Relaxed structures: C8H4N2

In C8H4N2, every N atom was replaced by P, As or Sb. Each began in the structure of C8H4N2, and the atoms and the lattice relaxed within its symmetry.

C8H4As2 (P21/c), relaxed in rVV10:
{"group": "P2_1/c", "cell": {"a": 4.152, "b": 8.194, "c": 12.23, "beta": 102.56}, "sites": [["As", "4e", 0.4306, 0.0204, 0.1433], ["C", "4e", 0.0363, 0.5431, 0.8924], ["C", "4e", 0.1268, 0.1516, 0.5468], ["C", "4e", 0.1589, 0.105, 0.4377], ["C", "4e", 0.2593, 0.1998, 0.0943], ["H", "4e", 0.0671, 0.5789, 0.8096], ["H", "4e", 0.2863, 0.1859, 0.3903]]}

C8H4As2 (P21/c), relaxed in r2SCAN+D3(BJ):
{"group": "P2_1/c", "cell": {"a": 4.21, "b": 8.19, "c": 12.334, "beta": 103.2}, "sites": [["As", "4e", 0.4243, 0.0258, 0.1442], ["C", "4e", 0.0386, 0.5447, 0.8948], ["C", "4e", 0.1266, 0.1502, 0.5462], ["C", "4e", 0.1615, 0.1023, 0.4395], ["C", "4e", 0.2589, 0.2019, 0.0934], ["H", "4e", 0.0703, 0.5821, 0.8138], ["H", "4e", 0.2909, 0.1813, 0.3938]]}

C8H4Sb2 (P21/c), unstable to distortion according to a learned potential, relaxed in rVV10:
{"group": "P2_1/c", "cell": {"a": 4.827, "b": 9.868, "c": 10.647, "beta": 115.73}, "sites": [["C", "4e", 0.0243, 0.1383, 0.4615], ["C", "4e", 0.0493, 0.2323, 0.9264], ["C", "4e", 0.2601, 0.5614, 0.1073], ["C", "4e", 0.2829, 0.0686, 0.5709], ["H", "4e", 0.4575, 0.612, 0.1888], ["H", "4e", 0.4981, 0.1243, 0.6233], ["Sb", "4e", 0.1011, 0.0396, 0.8924]]}

C8H4Sb2 (P21/c), unstable to distortion according to a learned potential, relaxed in r2SCAN+D3(BJ):
{"group": "P2_1/c", "cell": {"a": 4.834, "b": 9.853, "c": 10.782, "beta": 115.38}, "sites": [["C", "4e", 0.0251, 0.1381, 0.4643], ["C", "4e", 0.0498, 0.2322, 0.9322], ["C", "4e", 0.2574, 0.5625, 0.1037], ["C", "4e", 0.2809, 0.0675, 0.5698], ["H", "4e", 0.4517, 0.6139, 0.1825], ["H", "4e", 0.4942, 0.1223, 0.621], ["Sb", "4e", 0.0966, 0.0423, 0.8961]]}
